Relaxed structures: In5GaSb6

Hydrostatic pressure was applied to In5GaSb6. The atoms and the lattice relaxed at each pressure.

In5GaSb6 (P3m1), at 2 GPa, relaxed in r2SCAN (VASP):
{"group": "P3m1", "cell": {"a": 4.512, "c": 22.355}, "sites": [["Ga", "1a", 0, 0, 0.4994], ["In", "1a", 0, 0, 0.1699], ["In", "1a", 0, 0, 0.8312], ["In", "1c", "2/3", "1/3", 0.0006], ["In", "1c", "2/3", "1/3", 0.3392], ["In", "1c", "2/3", "1/3", 0.662], ["Sb", "1a", 0, 0, 0.2951], ["Sb", "1a", 0, 0, 0.6179], ["Sb", "1a", 0, 0, 0.9566], ["Sb", "1c", "2/3", "1/3", 0.1259], ["Sb", "1c", "2/3", "1/3", 0.4649], ["Sb", "1c", "2/3", "1/3", 0.7873]]}

In5GaSb6 (P3m1), at 2 GPa, relaxed in PBEsol (GPAW):
{"group": "P3m1", "cell": {"a": 4.472, "c": 22.15}, "sites": [["Ga", "1a", 0, 0, 0.4992], ["In", "1a", 0, 0, 0.1698], ["In", "1a", 0, 0, 0.8313], ["In", "1c", "2/3", "1/3", 0.0006], ["In", "1c", "2/3", "1/3", 0.3391], ["In", "1c", "2/3", "1/3", 0.6621], ["Sb", "1a", 0, 0, 0.295], ["Sb", "1a", 0, 0, 0.6182], ["Sb", "1a", 0, 0, 0.9566], ["Sb", "1c", "2/3", "1/3", 0.1258], ["Sb", "1c", "2/3", "1/3", 0.4648], ["Sb", "1c", "2/3", "1/3", 0.7875]]}

In5GaSb6 (P3m1), at 4 GPa, relaxed in r2SCAN (VASP):
{"group": "P3m1", "cell": {"a": 4.458, "c": 22.117}, "sites": [["Ga", "1a", 0, 0, 0.4992], ["In", "1a", 0, 0, 0.17], ["In", "1a", 0, 0, 0.8313], ["In", "1c", "2/3", "1/3", 0.0007], ["In", "1c", "2/3", "1/3", 0.3395], ["In", "1c", "2/3", "1/3", 0.662], ["Sb", "1a", 0, 0, 0.2951], ["Sb", "1a", 0, 0, 0.6177], ["Sb", "1a", 0, 0, 0.9565], ["Sb", "1c", "2/3", "1/3", 0.1258], ["Sb", "1c", "2/3", "1/3", 0.4651], ["Sb", "1c", "2/3", "1/3", 0.7872]]}

In5GaSb6 (P3m1), at 4 GPa, relaxed in PBEsol (GPAW):
{"group": "P3m1", "cell": {"a": 4.42, "c": 21.914}, "sites": [["Ga", "1a", 0, 0, 0.4989], ["In", "1a", 0, 0, 0.17], ["In", "1a", 0, 0, 0.8314], ["In", "1c", "2/3", "1/3", 0.0007], ["In", "1c", "2/3", "1/3", 0.3394], ["In", "1c", "2/3", "1/3", 0.6621], ["Sb", "1a", 0, 0, 0.295], ["Sb", "1a", 0, 0, 0.6179], ["Sb", "1a", 0, 0, 0.9565], ["Sb", "1c", "2/3", "1/3", 0.1258], ["Sb", "1c", "2/3", "1/3", 0.465], ["Sb", "1c", "2/3", "1/3", 0.7873]]}

In5GaSb6 (P3m1), at 6 GPa, relaxed in r2SCAN (VASP):
{"group": "P3m1", "cell": {"a": 4.41, "c": 21.921}, "sites": [["Ga", "1a", 0, 0, 0.4992], ["In", "1a", 0, 0, 0.1702], ["In", "1a", 0, 0, 0.8314], ["In", "1c", "2/3", "1/3", 0.0008], ["In", "1c", "2/3", "1/3", 0.3397], ["In", "1c", "2/3", "1/3", 0.6621], ["Sb", "1a", 0, 0, 0.295], ["Sb", "1a", 0, 0, 0.6175], ["Sb", "1a", 0, 0, 0.9563], ["Sb", "1c", "2/3", "1/3", 0.1257], ["Sb", "1c", "2/3", "1/3", 0.4652], ["Sb", "1c", "2/3", "1/3", 0.787]]}

In5GaSb6 (P3m1), at 6 GPa, relaxed in PBEsol (GPAW):
{"group": "P3m1", "cell": {"a": 4.374, "c": 21.718}, "sites": [["Ga", "1a", 0, 0, 0.4987], ["In", "1a", 0, 0, 0.1702], ["In", "1a", 0, 0, 0.8314], ["In", "1c", "2/3", "1/3", 0.0008], ["In", "1c", "2/3", "1/3", 0.3397], ["In", "1c", "2/3", "1/3", 0.6621], ["Sb", "1a", 0, 0, 0.2951], ["Sb", "1a", 0, 0, 0.6176], ["Sb", "1a", 0, 0, 0.9564], ["Sb", "1c", "2/3", "1/3", 0.1258], ["Sb", "1c", "2/3", "1/3", 0.4652], ["Sb", "1c", "2/3", "1/3", 0.7871]]}

In5GaSb6 (P3m1), at 8 GPa, relaxed in r2SCAN (VASP):
{"group": "P3m1", "cell": {"a": 4.369, "c": 21.748}, "sites": [["Ga", "1a", 0, 0, 0.4991], ["In", "1a", 0, 0, 0.1703], ["In", "1a", 0, 0, 0.8315], ["In", "1c", "2/3", "1/3", 0.0009], ["In", "1c", "2/3", "1/3", 0.3398], ["In", "1c", "2/3", "1/3", 0.6622], ["Sb", "1a", 0, 0, 0.295], ["Sb", "1a", 0, 0, 0.6173], ["Sb", "1a", 0, 0, 0.9563], ["Sb", "1c", "2/3", "1/3", 0.1257], ["Sb", "1c", "2/3", "1/3", 0.4652], ["Sb", "1c", "2/3", "1/3", 0.7869]]}

In5GaSb6 (P3m1), at 8 GPa, relaxed in PBEsol (GPAW):
{"group": "P3m1", "cell": {"a": 4.334, "c": 21.546}, "sites": [["Ga", "1a", 0, 0, 0.4984], ["In", "1a", 0, 0, 0.1705], ["In", "1a", 0, 0, 0.8314], ["In", "1c", "2/3", "1/3", 0.0009], ["In", "1c", "2/3", "1/3", 0.3401], ["In", "1c", "2/3", "1/3", 0.662], ["Sb", "1a", 0, 0, 0.2952], ["Sb", "1a", 0, 0, 0.6173], ["Sb", "1a", 0, 0, 0.9563], ["Sb", "1c", "2/3", "1/3", 0.1257], ["Sb", "1c", "2/3", "1/3", 0.4654], ["Sb", "1c", "2/3", "1/3", 0.7868]]}
